Relaxed structures: Mg3CdHgSSe4

Biaxial strain was applied to Mg3CdHgSSe4 in the (001) plane. Positive strain is tensile. Indices refer to the conventional cell of the ordered crystal (Pm). On the hexagonal axes of the simpler crystal in which Mg and Cd aren't told apart, (001) is of the type {0001}. The atoms and the rest of the lattice relaxed, so that the only stress is the imposed one.

Mg3CdHgSSe4 (Pm), -1.2% biaxial strain in the (001) plane, relaxed in PBEsol (VASP):
{"group": "Pm", "cell": {"a": 7.203, "b": 4.176, "c": 17.455, "beta": 97.73}, "sites": [["Cd", "1b", 0.0985, 0.5, 0.8029], ["Cd", "1b", 0.5042, 0.5, 0.0058], ["Hg", "1a", 0.7982, 0, 0.393], ["Hg", "1b", 0.2976, 0.5, 0.3929], ["Mg", "1a", 0.0021, 0, 0.0077], ["Mg", "1a", 0.201, 0, 0.6024], ["Mg", "1a", 0.3979, 0, 0.1921], ["Mg", "1a", 0.6007, 0, 0.8019], ["Mg", "1b", 0.6981, 0.5, 0.602], ["Mg", "1b", 0.898, 0.5, 0.1919], ["S", "1a", 0.3445, 0, 0.0509], ["S", "1b", 0.8582, 0.5, 0.0505], ["Se", "1a", 0.1518, 0, 0.4538], ["Se", "1a", 0.5508, 0, 0.6535], ["Se", "1a", 0.7478, 0, 0.2407], ["Se", "1a", 0.9448, 0, 0.8593], ["Se", "1b", 0.0487, 0.5, 0.6507], ["Se", "1b", 0.2478, 0.5, 0.2409], ["Se", "1b", 0.4577, 0.5, 0.8537], ["Se", "1b", 0.6514, 0.5, 0.4535]]}

Mg3CdHgSSe4 (Pm), +1.2% biaxial strain in the (001) plane, relaxed in PBEsol (VASP):
{"group": "Pm", "cell": {"a": 7.378, "b": 4.277, "c": 17.096, "beta": 98.1}, "sites": [["Cd", "1b", 0.0991, 0.5, 0.8048], ["Cd", "1b", 0.5047, 0.5, 0.0077], ["Hg", "1a", 0.7993, 0, 0.3957], ["Hg", "1b", 0.2987, 0.5, 0.3954], ["Mg", "1a", 0.0027, 0, 0.0094], ["Mg", "1a", 0.2015, 0, 0.6041], ["Mg", "1a", 0.3986, 0, 0.1937], ["Mg", "1a", 0.601, 0, 0.8036], ["Mg", "1b", 0.699, 0.5, 0.6038], ["Mg", "1b", 0.8983, 0.5, 0.1935], ["S", "1a", 0.3444, 0, 0.0492], ["S", "1b", 0.857, 0.5, 0.0489], ["Se", "1a", 0.1514, 0, 0.4519], ["Se", "1a", 0.5501, 0, 0.6515], ["Se", "1a", 0.7472, 0, 0.2387], ["Se", "1a", 0.9449, 0, 0.8573], ["Se", "1b", 0.0482, 0.5, 0.6485], ["Se", "1b", 0.2471, 0.5, 0.2388], ["Se", "1b", 0.4562, 0.5, 0.8517], ["Se", "1b", 0.6508, 0.5, 0.4517]]}

Mg3CdHgSSe4 (Pm), +2.4% biaxial strain in the (001) plane, relaxed in PBEsol (VASP):
{"group": "Pm", "cell": {"a": 7.466, "b": 4.328, "c": 16.923, "beta": 98.28}, "sites": [["Cd", "1b", 0.0995, 0.5, 0.8056], ["Cd", "1b", 0.5047, 0.5, 0.0086], ["Hg", "1a", 0.7997, 0, 0.397], ["Hg", "1b", 0.2991, 0.5, 0.3966], ["Mg", "1a", 0.0029, 0, 0.0102], ["Mg", "1a", 0.2018, 0, 0.6049], ["Mg", "1a", 0.3989, 0, 0.1945], ["Mg", "1a", 0.6013, 0, 0.8045], ["Mg", "1b", 0.6994, 0.5, 0.6047], ["Mg", "1b", 0.8984, 0.5, 0.1943], ["S", "1a", 0.3443, 0, 0.0484], ["S", "1b", 0.8564, 0.5, 0.0481], ["Se", "1a", 0.1511, 0, 0.451], ["Se", "1a", 0.5498, 0, 0.6506], ["Se", "1a", 0.7468, 0, 0.2378], ["Se", "1a", 0.9451, 0, 0.8564], ["Se", "1b", 0.048, 0.5, 0.6473], ["Se", "1b", 0.2467, 0.5, 0.2378], ["Se", "1b", 0.4556, 0.5, 0.8507], ["Se", "1b", 0.6505, 0.5, 0.4509]]}

Mg3CdHgSSe4 (Pm), +2.4% biaxial strain in the (001) plane, other dimensions held, relaxed in PBEsol (VASP):
{"group": "Pm", "cell": {"a": 7.466, "b": 4.328, "c": 17.282, "beta": 98.1}, "sites": [["Cd", "1b", 0.0995, 0.5, 0.8047], ["Cd", "1b", 0.5042, 0.5, 0.0074], ["Hg", "1a", 0.7992, 0, 0.3959], ["Hg", "1b", 0.2987, 0.5, 0.3956], ["Mg", "1a", 0.0026, 0, 0.0091], ["Mg", "1a", 0.2014, 0, 0.6037], ["Mg", "1a", 0.3985, 0, 0.1938], ["Mg", "1a", 0.6012, 0, 0.8037], ["Mg", "1b", 0.6992, 0.5, 0.6035], ["Mg", "1b", 0.8982, 0.5, 0.1936], ["S", "1a", 0.3447, 0, 0.0495], ["S", "1b", 0.8565, 0.5, 0.0492], ["Se", "1a", 0.1511, 0, 0.4515], ["Se", "1a", 0.5501, 0, 0.6515], ["Se", "1a", 0.7472, 0, 0.2392], ["Se", "1a", 0.9455, 0, 0.857], ["Se", "1b", 0.0485, 0.5, 0.6487], ["Se", "1b", 0.2471, 0.5, 0.2393], ["Se", "1b", 0.456, 0.5, 0.8518], ["Se", "1b", 0.6506, 0.5, 0.4514]]}
